RuPdGe2Si2 (R-3m)

RuPdGe2Si2 was modelled from RuNiGe2Si2 (R-3m; itself made from CoNiSi4 by substitution) by replacing Ni by Pd.

Structure relaxed by r2SCAN in the program VASP. Also run on that structure: RPA@r2SCAN (VASP). Relaxed separately: PBEsol (VASP) and the machine-learned potential SevenNet-l3i5.

Computing times, on virtual CPUs of a shared Intel Xeon server
Method | k-points | One run
r2SCAN (VASP) | 10×10×10 | not given
r2SCAN (GPAW) | 10×10×10 | 14 min on 8 CPUs
PBEsol (VASP) | 10×10×10 | not given
MVS (VASP) | 10×10×10 | not given
r2SCAN+rVV10 (VASP) | 10×10×10 | not given
HSE06 (VASP) | 8×8×8 | not given
RPA@r2SCAN (VASP) | n/a | not given
SevenNet-l3i5 | n/a | under 1 s on 1 CPU
One run is the wall time to compute the 6-atom cell from scratch, at fixed geometry with those k-points, plus any analysis of its bands, orbitals and charges, which differs between methods. HSE06 (VASP) takes its exact exchange from every second k-point along each axis. The RPA's time for a cell covers about twenty starts of its program, on the primitive cell and several k-meshes, which count as one run.

The RPA's numerical error is about 5 meV per atom in a crystal with a clear gap and 15 in one without, or at times three times that, so it doesn't resolve smaller differences. The density of states is a broadened average over interpolated bands, and can be 20% or more from the value at the Fermi level itself.

The crystal is trigonal (R-3m). Its primitive cell in JSON:
{"lattice_angstrom": [[2.0492, 3.5493, 0.0], [-2.0492, 3.5493, 0.0], [0.0, -2.3662, 6.7544]], "species": ["Si", "Si", "Pd", "Ge", "Ge", "Ru"], "fractional": [[0.8773, 0.8773, 0.6318], [0.1227, 0.1227, 0.3682], [0.5, 0.5, 0.5], [0.3746, 0.3746, 0.1239], [0.6254, 0.6254, 0.8761], [0.0, 0.0, 0.0]]}

At 0 K, SevenNet-l3i5 finds almost no stiffness against one strain.

Formation energy (eV/atom): r2SCAN gives −0.119, PBEsol gives −0.213, RPA@r2SCAN gives −0.072, SevenNet-l3i5 gives −0.201
Volume per atom (Å³): r2SCAN gives 16.38, PBEsol gives 16.24, SevenNet-l3i5 gives 16.58
Density of states at E_F (states/eV per atom): r2SCAN gives 0.38, PBEsol gives 0.42

It has no band gap in r2SCAN. It has none in HSE06 either.